Relaxed structures: YCuSe2

In YCuSe2, every Se atom was replaced by S or Te. Each began in the structure of YCuSe2, and the atoms and the lattice relaxed within its symmetry.

YCuSe2 (P3m1), relaxed in LDA (our DFT code):
{"group": "P3m1", "cell": {"a": 3.99, "c": 6.245}, "sites": [["Cu", "1b", "1/3", "2/3", 0.379], ["Se", "1b", "1/3", "2/3", 0.7592], ["Se", "1c", "2/3", "1/3", 0.279], ["Y", "1a", 0, 0, 0.0031]]}

YCuS2 (P3m1), relaxed in LDA (our DFT code):
{"group": "P3m1", "cell": {"a": 3.822, "c": 5.978}, "sites": [["Cu", "1b", "1/3", "2/3", 0.3843], ["S", "1b", "1/3", "2/3", 0.7594], ["S", "1c", "2/3", "1/3", 0.2763], ["Y", "1a", 0, 0, 0.0004]]}

YCuTe2 (P3m1), relaxed in HSE06 (our DFT code):
{"group": "P3m1", "cell": {"a": 4.357, "c": 6.941}, "sites": [["Cu", "1b", "1/3", "2/3", 0.3831], ["Te", "1b", "1/3", "2/3", 0.7607], ["Te", "1c", "2/3", "1/3", 0.2744], ["Y", "1a", 0, 0, 0.0022]]}

YCuTe2 (P3m1), relaxed in r2SCAN (our DFT code):
{"group": "P3m1", "cell": {"a": 4.346, "c": 6.896}, "sites": [["Cu", "1b", "1/3", "2/3", 0.3787], ["Te", "1b", "1/3", "2/3", 0.7579], ["Te", "1c", "2/3", "1/3", 0.2801], ["Y", "1a", 0, 0, 0.0037]]}

YCuTe2 (P3m1), relaxed in LDA (CP2K):
{"group": "P3m1", "cell": {"a": 4.262, "c": 6.744}, "sites": [["Cu", "1b", "1/3", "2/3", 0.3754], ["Te", "1b", "1/3", "2/3", 0.7571], ["Te", "1c", "2/3", "1/3", 0.2816], ["Y", "1a", 0, 0, 0.0064]]}

YCuS2 (P3m1), held on the lattice of YCuSe2, relaxed in HSE06 (our DFT code):
{"group": "P3m1", "cell": {"a": 4.094, "c": 6.461}, "sites": [["Cu", "1b", "1/3", "2/3", 0.4051], ["S", "1b", "1/3", "2/3", 0.7751], ["S", "1c", "2/3", "1/3", 0.248], ["Y", "1a", 0, 0, 0.9922]]}

YCuS2 (P3m1), held on the lattice of YCuSe2, relaxed in PBEsol (VASP):
{"group": "P3m1", "cell": {"a": 4.035, "c": 6.321}, "sites": [["Cu", "1b", "1/3", "2/3", 0.3909], ["S", "1b", "1/3", "2/3", 0.769], ["S", "1c", "2/3", "1/3", 0.2643], ["Y", "1a", 0, 0, 0.9962]]}

YCuS2 (P3m1), held on the lattice of YCuSe2, relaxed in r2SCAN (our DFT code):
{"group": "P3m1", "cell": {"a": 4.08, "c": 6.405}, "sites": [["Cu", "1b", "1/3", "2/3", 0.3977], ["S", "1b", "1/3", "2/3", 0.7706], ["S", "1c", "2/3", "1/3", 0.2584], ["Y", "1a", 0, 0, 0.9938]]}

YCuS2 (P3m1), held on the lattice of YCuSe2, relaxed in LDA (CP2K):
{"group": "P3m1", "cell": {"a": 3.994, "c": 6.269}, "sites": [["Cu", "1b", "1/3", "2/3", 0.391], ["S", "1b", "1/3", "2/3", 0.7679], ["S", "1c", "2/3", "1/3", 0.2651], ["Y", "1a", 0, 0, 0.9964]]}
